Relaxed structures: SrRu2P2

In SrRu2P2, a fraction x of the Sr atoms was replaced by Ca. Every composition used one cell of 10 atoms with 2 of these sites, and the atoms and the lattice relaxed.

SrRu2P2 (I4/mmm), relaxed in PBEsol (VASP):
{"group": "I4/mmm", "cell": {"a": 4.022, "c": 10.954}, "sites": [["P", "4e", 0, 0, 0.3532], ["Ru", "4d", 0, 0.5, 0.25], ["Sr", "2a", 0, 0, 0]]}

SrCaRu4P4 (Cmmm), relaxed in LDA (GPAW):
{"group": "Cmmm", "cell": {"a": 5.679, "b": 9.965, "c": 5.682}, "sites": [["Ca", "2a", 0, 0, 0], ["P", "4i", 0, 0.3651, 0], ["P", "4j", 0, 0.1377, 0.5], ["Ru", "8m", 0.25, 0.25, 0.2479], ["Sr", "2c", 0, 0.5, 0.5]]}
